Monoclinic NbWTi4Si2C8 from first principles

This crystal was derived from WTi2SiC4 (Pm; itself made from SiC by substitution) by replacing 50% of the W by Nb in an ordered pattern.

How was it computed?
r2SCAN: meta-GGA DFT (our DFT code), gave the structure
HSE06: hybrid DFT (our DFT code), relaxed for itself
PBEsol: plane-wave DFT (our DFT code), relaxed for itself

Computing times, on virtual CPUs of a shared AMD EPYC server
Method | k-points | One run
r2SCAN (our DFT code) | 5×10×3 | 2 min on 1 CPU
r2SCAN (VASP) | 5×10×3 | not given
PBEsol (our DFT code) | 5×10×3 | 76 s on 1 CPU
r2SCAN+SOC (our DFT code) | 5×10×3 | 2.5 min on 2 CPUs
MN15-L (VASP) | 5×10×3 | not given
HSE06 (our DFT code) | 5×10×3 | 78 s on 6 CPUs
One run is the wall time to compute the 16-atom cell from scratch, at fixed geometry with those k-points, plus any analysis of its bands, orbitals and charges, which differs between methods.

The formation energy's elemental references include diamond-cubic C. HSE06 tends to make a metal's bands too wide and its moments too large, so a GGA is often nearer to measurement. The density of states is a broadened average over interpolated bands, and can be 20% or more from the value at the Fermi level itself.

Where are the atoms?
The crystal is monoclinic (Pm). Its primitive cell in extended XYZ format, in Å:
16
Lattice="5.7901 0 -0.0657 0 3.2556 0 -0.1223 0 10.5889" pbc="T T T"
C 3.967 0 2.725
C 4.66 1.628 7.931
C 0.107 0 5.182
C 5.634 0 10.502
C 0.866 1.628 2.686
C 1.709 0 7.758
C 2.791 1.628 5.337
C 2.879 1.628 0.092
Si 0.019 0 3.248
Si 1.886 0 5.882
Ti 3.881 0 0.652
Ti 0.959 1.628 0.62
Ti 2.874 1.628 3.192
Ti 2.679 1.628 8.606
Nb 4.807 1.628 5.893
W 5.687 0 8.546

What does the calculation predict?
Method | Formation energy (eV/atom) | Volume per atom (Å³) | Density of states within 0.4 eV of E_F (states/eV per atom)
r2SCAN | −0.154 | 12.47 | 0.30
HSE06 | −0.072 | 12.33 | 0.18
PBEsol | 0.004 | 12.28 | 0.34

It has no band gap in r2SCAN. It has none in HSE06 either. The machine-learned potential MACE-MPA-0 has no result, as it relaxes the crystal to another structure.